Computed properties of In5Se (Cm)

The starting structure is a calculated one from the Alexandria database (agm005470242).

Method
We optimised the atoms and lattice with plane-wave PBEsol in VASP, keeping the symmetry. For comparison we relaxed it with the machine-learned potential MACE-MPA-0.

Computing times, on virtual CPUs of a shared Intel Xeon server
Method | k-points | One run
PBEsol (VASP) | 11×11×11 | 4 min on 4 CPUs
r2SCAN (VASP) | 11×11×11 | 3.8 min on 12 CPUs
MACE-MPA-0 | n/a | under 1 s on 1 CPU
One run is the wall time to compute the 6-atom cell from scratch, at fixed geometry with those k-points, plus any analysis of its bands, orbitals and charges, which differs between methods.

The density of states is a broadened average over interpolated bands, and can be 20% or more from the value at the Fermi level itself.

Structure
data_In5Se
_symmetry_space_group_name_H-M 'Cm'
_symmetry_Int_Tables_number 8
_cell_length_a 11.964
_cell_length_b 3.851
_cell_length_c 7.992
_cell_angle_alpha 90
_cell_angle_beta 121.04
_cell_angle_gamma 90
loop_
_atom_site_label
_atom_site_fract_x
_atom_site_fract_y
_atom_site_fract_z
Se1 0.3704 0 0.7348
In1 0.0274 0 0.0285
In2 0.949 0 0.3359
In3 0.7166 0 0.4065
In4 0.5896 0 0.6833
In5 0.2737 0 0.0132

Stability
At 0 K, MACE-MPA-0 finds a vibration that is very soft or unstable.

Properties
Property | PBEsol | MACE-MPA-0
Formation energy (eV/atom) | −0.095 | −0.109
Volume per atom (Å³) | 26.29 | 28.18
Density of states at E_F (states/eV per atom) | 0.39 | n/a

It has no band gap in PBEsol, and the states at the Fermi level are mainly In p and In s.